Relaxed structures: Ga4Al4N7P

One point defect at a time was put into Ga4Al4N7P: Al vacancy (site 2 of 4); Ga-on-Al antisite (site 4 of 4); P-on-Ga antisite (site 3 of 4). The perfect cell has 32 atoms. Its lattice was held, and the atoms relaxed.

A neutral Ga-on-Al antisite (site 4 of 4) in Ga4Al4N7P (Cm), 32-atom cell, relaxed in r2SCAN:
32
Lattice="0 6.4607 0 1.4289 3.2303 -5.4142 -10.8667 -1.6152 -0.0133" pbc="T T T"
N -1.953 4.88 -5.38
N -1.951 8.042 -5.38
N -4.593 3.23 -5.164
N -4.597 6.461 -5.165
Ga 0.89 4.853 -4.594
Ga 0.887 8.068 -4.594
Ga -1.685 3.231 -4.287
Al -1.683 6.46 -4.293
P -7.809 3.234 -4.025
P -7.814 6.457 -4.029
N 0.168 3.231 -3.783
N 0.119 6.46 -3.789
Ga -4.59 3.23 -3.155
Ga -4.581 6.461 -3.156
Al -7.205 1.613 -2.691
Al -7.199 4.848 -2.689
N -2.715 3.231 -2.61
N -2.687 6.46 -2.648
N -5.372 1.613 -2.321
N -5.367 4.848 -2.318
Ga 0.456 3.23 -1.824
Ga 0.448 6.461 -1.83
Al -2.349 1.613 -1.622
Al -2.348 4.847 -1.622
N -8.439 1.615 -1.333
N -8.442 4.846 -1.336
N -0.494 1.616 -1.151
N -0.493 4.845 -1.152
Ga -7.933 -0.001 -0.361
Al -5.212 1.617 -0.422
Ga -7.935 3.231 -0.361
Al -5.21 4.844 -0.421

A neutral Ga-on-Al antisite (site 4 of 4) in Ga4Al4N7P (Cm), 32-atom cell, relaxed in PBEsol:
32
Lattice="0 6.4555 0 1.4309 3.2277 -5.4172 -10.8798 -1.6139 -0.0128" pbc="T T T"
N -1.953 4.874 -5.383
N -1.951 8.037 -5.382
N -4.6 3.227 -5.165
N -4.605 6.456 -5.166
Ga 0.884 4.849 -4.599
Ga 0.88 8.061 -4.6
Ga -1.686 3.228 -4.288
Al -1.688 6.455 -4.295
P -7.825 3.23 -4.034
P -7.83 6.453 -4.038
N 0.168 3.228 -3.784
N 0.119 6.455 -3.79
Ga -4.595 3.227 -3.158
Ga -4.584 6.456 -3.159
Al -7.21 1.611 -2.687
Al -7.206 4.844 -2.684
N -2.717 3.227 -2.613
N -2.689 6.456 -2.648
N -5.372 1.611 -2.322
N -5.369 4.845 -2.32
Ga 0.458 3.228 -1.825
Ga 0.451 6.455 -1.832
Al -2.349 1.612 -1.623
Al -2.35 4.844 -1.623
N -8.457 1.613 -1.331
N -8.46 4.842 -1.333
N -0.49 1.614 -1.151
N -0.491 4.841 -1.152
Ga -7.939 -0.001 -0.363
Al -5.218 1.616 -0.421
Ga -7.941 3.229 -0.364
Al -5.216 4.84 -0.419

A neutral P-on-Ga antisite (site 3 of 4) in Ga4Al4N7P (Cm), 32-atom cell, relaxed in r2SCAN:
32
Lattice="0 6.4607 0 1.4289 3.2303 -5.4142 -10.8667 -1.6152 -0.0133" pbc="T T T"
N -1.915 4.85 -5.353
N -2.09 8.065 -5.342
N -4.558 3.253 -5.122
N -4.626 6.445 -5.139
Ga 0.941 4.843 -4.681
P 0.748 8.077 -4.588
Al -1.737 3.204 -4.321
Al -1.714 6.483 -4.318
P -8.004 6.466 -4.102
P -7.8 3.227 -3.995
N 0.133 3.031 -3.937
N 0.146 6.662 -3.934
Ga -4.559 3.23 -3.144
Ga -4.531 6.464 -3.149
Al -7.191 1.572 -2.704
Al -7.198 4.891 -2.716
N -2.656 3.24 -2.628
N -2.642 6.447 -2.633
N -5.355 1.599 -2.332
N -5.366 4.865 -2.339
Ga -10.299 1.835 -1.903
Ga -10.287 4.619 -1.904
Al -2.242 1.616 -1.622
Al -2.466 4.84 -1.554
N -8.329 1.584 -1.3
N -8.3 4.879 -1.285
N -0.391 1.615 -1.21
N -0.792 4.842 -0.761
Al -5.203 1.616 -0.417
Ga -7.95 3.221 -0.373
Al -5.303 4.849 -0.414
Ga -7.891 0.012 -0.314

A neutral P-on-Ga antisite (site 3 of 4) in Ga4Al4N7P (Cm), 32-atom cell, relaxed in PBEsol:
32
Lattice="0 6.4555 0 1.4309 3.2277 -5.4172 -10.8798 -1.6139 -0.0128" pbc="T T T"
N -1.914 4.846 -5.359
N -2.085 8.058 -5.349
N -4.56 3.251 -5.118
N -4.636 6.44 -5.144
Ga 0.94 4.839 -4.665
P 0.752 8.071 -4.602
Al -1.74 3.202 -4.325
Al -1.713 6.476 -4.322
P -8.021 6.463 -4.121
P -7.809 3.225 -3.983
N 0.136 3.032 -3.937
N 0.152 6.653 -3.934
Ga -4.536 6.46 -3.154
Ga -4.566 3.227 -3.144
Al -7.197 1.556 -2.701
Al -7.203 4.904 -2.715
N -2.66 3.234 -2.631
N -2.646 6.443 -2.638
N -5.355 1.598 -2.333
N -5.364 4.862 -2.341
Ga -10.321 1.797 -1.888
Ga -10.307 4.652 -1.888
Al -2.249 1.614 -1.622
Al -2.47 4.836 -1.563
N -8.354 1.578 -1.301
N -8.323 4.881 -1.286
N -0.389 1.612 -1.202
N -0.776 4.838 -0.787
Al -5.209 1.616 -0.417
Ga -7.96 3.219 -0.384
Al -5.308 4.845 -0.415
Ga -7.897 0.013 -0.305
